Relaxed structures: Ti3Cu3O

In Ti3Cu3O, one Cu atom in 12 (6-fold site) was replaced by Fe or Ag. All runs used one cell of 28 atoms, in which the atoms and the lattice relaxed.

Fe substituting for Cu (6-fold site) in Ti3Cu3O (Fd-3m), 1 in 12, spin-polarized, relaxed in r2SCAN:
{"group": "R-3m", "cell": {"a": 7.881, "c": 19.45}, "sites": [["Cu", "6c", 0, 0, 0.2096], ["Cu", "9d", 0, 0.5, 0.5], ["Cu", "18h", 0.1106, 0.5553, 0.7649], ["Fe", "3a", 0, 0, 0], ["O", "3b", 0, 0, 0.5], ["O", "9e", 0, 0.5, 0], ["Ti", "18h", 0.0819, 0.541, 0.3533], ["Ti", "18h", 0.086, 0.543, 0.1037]]}

Fe substituting for Cu (6-fold site) in Ti3Cu3O (Fd-3m), 1 in 12, spin-polarized, relaxed in PBEsol:
{"group": "R-3m", "cell": {"a": 7.805, "c": 19.322}, "sites": [["Cu", "6c", 0, 0, 0.2102], ["Cu", "9d", 0, 0.5, 0.5], ["Cu", "18h", 0.1097, 0.5549, 0.7639], ["Fe", "3a", 0, 0, 0], ["O", "3b", 0, 0, 0.5], ["O", "9e", 0, 0.5, 0], ["Ti", "18h", 0.0794, 0.5397, 0.3538], ["Ti", "18h", 0.0853, 0.5426, 0.1038]]}

Fe substituting for Cu (6-fold site) in Ti3Cu3O (Fd-3m), 1 in 12, spin-polarized, relaxed in r2SCAN+rVV10:
{"group": "R-3m", "cell": {"a": 7.856, "c": 19.389}, "sites": [["Cu", "6c", 0, 0, 0.2096], ["Cu", "9d", 0, 0.5, 0.5], ["Cu", "18h", 0.1105, 0.5553, 0.7649], ["Fe", "3a", 0, 0, 0], ["O", "3b", 0, 0, 0.5], ["O", "9e", 0, 0.5, 0], ["Ti", "18h", 0.0814, 0.5407, 0.3535], ["Ti", "18h", 0.0854, 0.5427, 0.1038]]}

Fe substituting for Cu (6-fold site) in Ti3Cu3O (Fd-3m), 1 in 12, spin-polarized, relaxed in HSE06 (doubtful):
{"group": "R-3m", "cell": {"a": 7.927, "c": 19.515}, "sites": [["Cu", "6c", 0, 0, 0.2103], ["Cu", "9d", 0, 0.5, 0.5], ["Cu", "18h", 0.1089, 0.5545, 0.7653], ["Fe", "3a", 0, 0, 0], ["O", "3b", 0, 0, 0.5], ["O", "9e", 0, 0.5, 0], ["Ti", "18h", 0.0863, 0.5431, 0.352], ["Ti", "18h", 0.0899, 0.5449, 0.1025]]}

Ag substituting for Cu (6-fold site) in Ti3Cu3O (Fd-3m), 1 in 12, relaxed in r2SCAN:
{"group": "R-3m", "cell": {"a": 7.955, "c": 19.34}, "sites": [["Ag", "3b", 0, 0, 0.5], ["Cu", "6c", 0, 0, 0.2916], ["Cu", "9e", 0, 0.5, 0], ["Cu", "18h", 0.1006, 0.5503, 0.2668], ["O", "3a", 0, 0, 0], ["O", "9d", 0, 0.5, 0.5], ["Ti", "18h", 0.0851, 0.5426, 0.6038], ["Ti", "18h", 0.0893, 0.5446, 0.8536]]}

Ag substituting for Cu (6-fold site) in Ti3Cu3O (Fd-3m), 1 in 12, relaxed in PBEsol:
{"group": "R-3m", "cell": {"a": 7.905, "c": 19.229}, "sites": [["Ag", "3b", 0, 0, 0.5], ["Cu", "6c", 0, 0, 0.2913], ["Cu", "9e", 0, 0.5, 0], ["Cu", "18h", 0.1003, 0.5502, 0.2668], ["O", "3a", 0, 0, 0], ["O", "9d", 0, 0.5, 0.5], ["Ti", "18h", 0.0857, 0.5428, 0.6036], ["Ti", "18h", 0.0893, 0.5446, 0.8534]]}

Ag substituting for Cu (6-fold site) in Ti3Cu3O (Fd-3m), 1 in 12, relaxed in r2SCAN+rVV10:
{"group": "R-3m", "cell": {"a": 7.929, "c": 19.28}, "sites": [["Ag", "3b", 0, 0, 0.5], ["Cu", "6c", 0, 0, 0.2916], ["Cu", "9e", 0, 0.5, 0], ["Cu", "18h", 0.1008, 0.5504, 0.2668], ["O", "3a", 0, 0, 0], ["O", "9d", 0, 0.5, 0.5], ["Ti", "18h", 0.0844, 0.5422, 0.604], ["Ti", "18h", 0.0885, 0.5443, 0.8538]]}

Ag substituting for Cu (6-fold site) in Ti3Cu3O (Fd-3m), 1 in 12, relaxed in HSE06:
{"group": "R-3m", "cell": {"a": 7.988, "c": 19.399}, "sites": [["Ag", "3b", 0, 0, 0.5], ["Cu", "6c", 0, 0, 0.2907], ["Cu", "9e", 0, 0.5, 0], ["Cu", "18h", 0.0993, 0.5496, 0.2666], ["O", "3a", 0, 0, 0], ["O", "9d", 0, 0.5, 0.5], ["Ti", "18h", 0.0914, 0.5457, 0.6023], ["Ti", "18h", 0.0939, 0.547, 0.8521]]}
